Zn2BrCl3 (Fmm2)

This crystal was modelled from ZnCl2 (P42/nmc) by replacing 25% of the Cl by Br in an ordered pattern.

r2SCAN+D3(BJ): meta-GGA DFT (our DFT code), gave the structure
HSE06+D3(BJ): hybrid DFT (our DFT code), relaxed for itself
rVV10: plane-wave DFT (our DFT code), relaxed for itself

Computing times, on virtual CPUs of a shared AMD EPYC server
Method | k-points | One run
r2SCAN+D3(BJ) (our DFT code) | 5×5×5 | 90 s on 1 CPU
rVV10 (our DFT code) | 5×5×5 | 62 s on 1 CPU
rSCAN (VASP) | 5×5×5 | not given
HSE06+D3(BJ) (our DFT code) | 3×3×3 | 71 s on 2 CPUs
One run is the wall time to compute the 12-atom cell from scratch, at fixed geometry with those k-points, plus any analysis of its bands, orbitals and charges, which differs between methods. Semilocal runs correct the energies, forces and stresses of HSE06+D3(BJ) (our DFT code) for a coarse k-mesh, and a single run's time leaves them out.

HSE06+D3(BJ) (our DFT code): In tests on layered crystals, this functional made a layer's own lattice about 1% too small, and put the layers about 3% too close. The HSE06+D3(BJ) k-mesh is coarse, which can put its gap about 0.05 eV off.

Orthorhombic, Fmm2 (No. 42), with a = 7.417 Å, b = 7.417 Å, c = 21.855 Å
Br 4a (0, 0, 0.6827), 4a (0, 0, 0.4327)
Cl 4a (0, 0, 0.1899), 8b (1/4, 1/4, 0.0623), 4a (0, 0, 0.9399), 8b (1/4, 1/4, 0.3123)
Zn 8c (0, 0.248, 0.0014), 8d (0.248, 0, 0.2514)

Zn has 1 Br at 2.40 and 3 Cl at 2.27 to 2.28 Å.

At 0 K, r2SCAN+D3(BJ) finds no imaginary vibration at the zone centre.

Property | r2SCAN+D3(BJ) | HSE06+D3(BJ) | rVV10
Band gap (eV) | 4.13 | 4.94 | 3.04
Volume per atom (Å³) | 25.05 | 24.90 | 25.36
Bulk modulus (GPa) | n/a | 19 | 21
Harmonic-mean electron mass (m_e) | 0.365 | 0.352 | 0.327
Shear modulus (GPa) | n/a | 10 | 10

In r2SCAN+D3(BJ) the gap is nearly direct in this ordered cell; the valence edge is mainly Br p and Cl p; the conduction edge is mainly Zn s.